Relaxed structures: Sn

Biaxial strain was applied to pure Sn in the (001) plane. Positive strain is tensile. The atoms and the rest of the lattice relaxed, so that the only stress is the imposed one.

Sn (Fd-3m), -1% biaxial strain in the (001) plane, relaxed in r2SCAN (VASP):
{"group": "I4_1/amd", "origin": 2, "cell": {"a": 4.598, "c": 6.63}, "sites": [["Sn", "4a", 0, 0.25, 0.875]]}

Sn (Fd-3m), -1% biaxial strain in the (001) plane, relaxed in LDA (SIESTA):
{"group": "I4_1/amd", "origin": 2, "cell": {"a": 4.549, "c": 6.564}, "sites": [["Sn", "4a", 0, 0.25, 0.875]]}

Sn (Fd-3m), -2% biaxial strain in the (001) plane, relaxed in r2SCAN (VASP):
{"group": "I4_1/amd", "origin": 2, "cell": {"a": 4.551, "c": 6.691}, "sites": [["Sn", "4a", 0, 0.25, 0.875]]}

Sn (Fd-3m), -2% biaxial strain in the (001) plane, relaxed in PBEsol (Quantum ESPRESSO):
{"group": "I4_1/amd", "origin": 2, "cell": {"a": 4.524, "c": 6.658}, "sites": [["Sn", "4a", 0, 0.25, 0.875]]}

Sn (Fd-3m), -2% biaxial strain in the (001) plane, relaxed in LDA (SIESTA):
{"group": "I4_1/amd", "origin": 2, "cell": {"a": 4.503, "c": 6.63}, "sites": [["Sn", "4a", 0, 0.25, 0.875]]}

Sn (Fd-3m), -3% biaxial strain in the (001) plane, relaxed in r2SCAN (VASP):
{"group": "I4_1/amd", "origin": 2, "cell": {"a": 4.505, "c": 6.751}, "sites": [["Sn", "4a", 0, 0.25, 0.875]]}

Sn (Fd-3m), -3% biaxial strain in the (001) plane, relaxed in LDA (SIESTA):
{"group": "I4_1/amd", "origin": 2, "cell": {"a": 4.457, "c": 6.697}, "sites": [["Sn", "4a", 0, 0.25, 0.875]]}

Sn (Fd-3m), -3% biaxial strain in the (001) plane, other dimensions held, relaxed in r2SCAN (VASP):
{"group": "I4_1/amd", "origin": 2, "cell": {"a": 4.505, "c": 6.568}, "sites": [["Sn", "4a", 0, 0.25, 0.875]]}

Sn (Fd-3m), -3% biaxial strain in the (001) plane, other dimensions held, relaxed in PBEsol (Quantum ESPRESSO):
{"group": "I4_1/amd", "origin": 2, "cell": {"a": 4.478, "c": 6.529}, "sites": [["Sn", "4a", 0, 0.25, 0.875]]}

Sn (Fd-3m), -3% biaxial strain in the (001) plane, other dimensions held, relaxed in LDA (SIESTA):
{"group": "I4_1/amd", "origin": 2, "cell": {"a": 4.457, "c": 6.498}, "sites": [["Sn", "4a", 0, 0.25, 0.875]]}
